Relaxed structures: Al4AsSb3

Biaxial strain was applied to Al4AsSb3 in the (010) plane. Positive strain is tensile. Indices refer to the conventional cell of the ordered crystal (Cm). On the cubic axes of the simpler crystal in which As and Sb aren't told apart, (010) is of the type {110}. The atoms and the rest of the lattice relaxed, so that the only stress is the imposed one.

Al4AsSb3 (Cm), relaxed in PBE (SIESTA):
{"group": "Cm", "cell": {"a": 14.366, "b": 4.337, "c": 7.503, "beta": 100.08}, "sites": [["Al", "2a", 0.0025, 0.5, 0.4855], ["Al", "2a", 0.005, 0, 0.0159], ["Al", "2a", 0.2394, 0.5, 0.2479], ["Al", "2a", 0.2531, 0, 0.7505], ["As", "2a", 0.0616, 0.5, 0.1862], ["Sb", "2a", 0.0629, 0, 0.6878], ["Sb", "2a", 0.3112, 0, 0.4315], ["Sb", "2a", 0.3143, 0.5, 0.9446]]}

Al4AsSb3 (Cm), -1.5% biaxial strain in the (010) plane, relaxed in PBEsol (VASP):
{"group": "Cm", "cell": {"a": 13.959, "b": 4.325, "c": 7.291, "beta": 100.1}, "sites": [["Al", "2a", 0.2459, 0.5, 0.2474], ["Al", "2a", 0.2612, 0, 0.7503], ["Al", "2a", 0.4939, 0.5, 0.9818], ["Al", "2a", 0.4967, 0, 0.5143], ["As", "2a", 0.4395, 0, 0.8165], ["Sb", "2a", 0.1857, 0, 0.0557], ["Sb", "2a", 0.1892, 0.5, 0.5706], ["Sb", "2a", 0.4378, 0.5, 0.3134]]}

Al4AsSb3 (Cm), -1.5% biaxial strain in the (010) plane, relaxed in PBE (SIESTA):
{"group": "Cm", "cell": {"a": 14.15, "b": 4.378, "c": 7.391, "beta": 100.08}, "sites": [["Al", "2a", 0.2462, 0.5, 0.2477], ["Al", "2a", 0.2605, 0, 0.7503], ["Al", "2a", 0.4944, 0.5, 0.9829], ["Al", "2a", 0.497, 0, 0.5136], ["As", "2a", 0.4391, 0, 0.8156], ["Sb", "2a", 0.186, 0, 0.0563], ["Sb", "2a", 0.1892, 0.5, 0.57], ["Sb", "2a", 0.4376, 0.5, 0.3135]]}

Al4AsSb3 (Cm), -0.75% biaxial strain in the (010) plane, relaxed in PBEsol (VASP):
{"group": "Cm", "cell": {"a": 14.065, "b": 4.302, "c": 7.346, "beta": 100.1}, "sites": [["Al", "2a", 0.2463, 0.5, 0.2484], ["Al", "2a", 0.2613, 0, 0.7512], ["Al", "2a", 0.4943, 0.5, 0.9826], ["Al", "2a", 0.497, 0, 0.5149], ["As", "2a", 0.4391, 0, 0.8154], ["Sb", "2a", 0.1855, 0, 0.0551], ["Sb", "2a", 0.189, 0.5, 0.5697], ["Sb", "2a", 0.4375, 0.5, 0.3127]]}

Al4AsSb3 (Cm), -0.75% biaxial strain in the (010) plane, relaxed in PBE (SIESTA):
{"group": "Cm", "cell": {"a": 14.258, "b": 4.357, "c": 7.447, "beta": 100.08}, "sites": [["Al", "2a", 0.2466, 0.5, 0.2486], ["Al", "2a", 0.2606, 0, 0.7512], ["Al", "2a", 0.4947, 0.5, 0.9836], ["Al", "2a", 0.4972, 0, 0.5141], ["As", "2a", 0.4388, 0, 0.8147], ["Sb", "2a", 0.1858, 0, 0.0558], ["Sb", "2a", 0.189, 0.5, 0.5692], ["Sb", "2a", 0.4374, 0.5, 0.3129]]}

Al4AsSb3 (Cm), +0.75% biaxial strain in the (010) plane, relaxed in PBEsol (VASP):
{"group": "Cm", "cell": {"a": 14.278, "b": 4.259, "c": 7.457, "beta": 100.1}, "sites": [["Al", "2a", 0.0025, 0.5, 0.4841], ["Al", "2a", 0.0051, 0, 0.0161], ["Al", "2a", 0.2386, 0.5, 0.2471], ["Al", "2a", 0.253, 0, 0.7498], ["As", "2a", 0.0616, 0.5, 0.1865], ["Sb", "2a", 0.063, 0, 0.6886], ["Sb", "2a", 0.3115, 0, 0.4319], ["Sb", "2a", 0.3148, 0.5, 0.9458]]}

Al4AsSb3 (Cm), +0.75% biaxial strain in the (010) plane, relaxed in PBE (SIESTA):
{"group": "Cm", "cell": {"a": 14.473, "b": 4.319, "c": 7.56, "beta": 100.08}, "sites": [["Al", "2a", 0.0023, 0.5, 0.4851], ["Al", "2a", 0.0048, 0, 0.0153], ["Al", "2a", 0.2393, 0.5, 0.2473], ["Al", "2a", 0.2528, 0, 0.7497], ["As", "2a", 0.0618, 0.5, 0.187], ["Sb", "2a", 0.0631, 0, 0.6884], ["Sb", "2a", 0.3114, 0, 0.4322], ["Sb", "2a", 0.3145, 0.5, 0.9451]]}

Al4AsSb3 (Cm), +1.5% biaxial strain in the (010) plane, relaxed in PBEsol (VASP):
{"group": "Cm", "cell": {"a": 14.384, "b": 4.241, "c": 7.513, "beta": 100.1}, "sites": [["Al", "2a", 0.0023, 0.5, 0.4837], ["Al", "2a", 0.0048, 0, 0.0155], ["Al", "2a", 0.2386, 0.5, 0.2464], ["Al", "2a", 0.2526, 0, 0.749], ["As", "2a", 0.0619, 0.5, 0.1873], ["Sb", "2a", 0.0632, 0, 0.6891], ["Sb", "2a", 0.3117, 0, 0.4326], ["Sb", "2a", 0.3149, 0.5, 0.9463]]}

Al4AsSb3 (Cm), +1.5% biaxial strain in the (010) plane, relaxed in PBE (SIESTA):
{"group": "Cm", "cell": {"a": 14.581, "b": 4.302, "c": 7.616, "beta": 100.08}, "sites": [["Al", "2a", 0.0021, 0.5, 0.4847], ["Al", "2a", 0.0045, 0, 0.0148], ["Al", "2a", 0.2393, 0.5, 0.2467], ["Al", "2a", 0.2525, 0, 0.7491], ["As", "2a", 0.0621, 0.5, 0.1877], ["Sb", "2a", 0.0633, 0, 0.6888], ["Sb", "2a", 0.3115, 0, 0.4329], ["Sb", "2a", 0.3146, 0.5, 0.9454]]}

Al4AsSb3 (Cm), +1.5% biaxial strain in the (010) plane, other dimensions held, relaxed in PBEsol (VASP):
{"group": "Cm", "cell": {"a": 14.384, "b": 4.28, "c": 7.513, "beta": 100.1}, "sites": [["Al", "2a", 0.0024, 0.5, 0.4841], ["Al", "2a", 0.005, 0, 0.0159], ["Al", "2a", 0.2388, 0.5, 0.247], ["Al", "2a", 0.2529, 0, 0.7496], ["As", "2a", 0.0618, 0.5, 0.1869], ["Sb", "2a", 0.0631, 0, 0.6886], ["Sb", "2a", 0.3115, 0, 0.4321], ["Sb", "2a", 0.3147, 0.5, 0.9457]]}

Al4AsSb3 (Cm), +1.5% biaxial strain in the (010) plane, other dimensions held, relaxed in PBE (SIESTA):
{"group": "Cm", "cell": {"a": 14.581, "b": 4.337, "c": 7.616, "beta": 100.08}, "sites": [["Al", "2a", 0.0022, 0.5, 0.485], ["Al", "2a", 0.0046, 0, 0.0151], ["Al", "2a", 0.2394, 0.5, 0.2472], ["Al", "2a", 0.2527, 0, 0.7496], ["As", "2a", 0.062, 0.5, 0.1874], ["Sb", "2a", 0.0632, 0, 0.6884], ["Sb", "2a", 0.3113, 0, 0.4325], ["Sb", "2a", 0.3144, 0.5, 0.945]]}
